Hexagonal Ag6SnSb from first principles

Ag6SnSb was derived from Ni3Sn (P63/mmc) by replacing Ni by Ag, then replacing 50% of the Sn by Sb in an ordered pattern.

How was it computed?
Structure relaxed by r2SCAN in the program VASP. Relaxed separately: PBEsol (VASP), the machine-learned potential MACE-MPA-0 and r2SCAN-L (VASP).

Computing times, on virtual CPUs of a shared Intel Xeon server
Method | k-points | One run
r2SCAN (VASP) | 7×7×7 | 3.4 min on 1 CPU
PBEsol (VASP) | 7×7×7 | 70 s on 1 CPU
r2SCAN+rVV10 (VASP) | 7×7×7 | 3.5 min on 2 CPUs
r2SCAN-L (VASP) | 7×7×7 | 2.4 min on 1 CPU
HSE06 (VASP) | 6×6×6 | 12 min on 16 CPUs
MACE-MPA-0 | n/a | under 1 s on 1 CPU
One run is the wall time to compute the 8-atom cell from scratch, at fixed geometry with those k-points, plus any analysis of its bands, orbitals and charges, which differs between methods. HSE06 (VASP) takes its exact exchange from every second k-point along each axis.

r2SCAN: This metal's shear constants change too much with the k-mesh or smearing to give. r2SCAN-L is an orbital-free form of r2SCAN, which takes the density's Laplacian in place of the kinetic energy density. The density of states is a broadened average over interpolated bands, and can be 20% or more from the value at the Fermi level itself.

Where are the atoms?
data_Ag6SnSb
_symmetry_space_group_name_H-M 'P-6m2'
_symmetry_Int_Tables_number 187
_cell_length_a 6.092
_cell_length_b 6.092
_cell_length_c 4.766
_cell_angle_alpha 90
_cell_angle_beta 90
_cell_angle_gamma 120
loop_
_atom_site_label
_atom_site_fract_x
_atom_site_fract_y
_atom_site_fract_z
Ag1 0.3278 0.1639 0.5
Ag2 0.1603 0.3206 0
Sb1 0.3333 0.6667 0.5
Sn1 0.6667 0.3333 0

What is known of its stability?
At 0 K, PBEsol finds no imaginary vibration at the zone centre. In r2SCAN it is unstable against its elements.

What does the calculation predict?
Formation energy (eV/atom): r2SCAN gives 0.035, PBEsol gives −0.013, MACE-MPA-0 gives −0.006, r2SCAN-L gives 0.041
Volume per atom (Å³): r2SCAN gives 19.15, PBEsol gives 18.39, MACE-MPA-0 gives 19.80, r2SCAN-L gives 19.58
Bulk modulus (GPa): r2SCAN gives 88, PBEsol gives 100, MACE-MPA-0 gives 67
Density of states within 0.4 eV of E_F (states/eV per atom): r2SCAN gives 0.26, PBEsol gives 0.28, r2SCAN-L gives 0.28
Shear modulus (GPa): PBEsol gives 25, MACE-MPA-0 gives 18
Debye temperature from elasticity (K): PBEsol gives 201, MACE-MPA-0 gives 172

It has no band gap in r2SCAN. It has none in HSE06 either.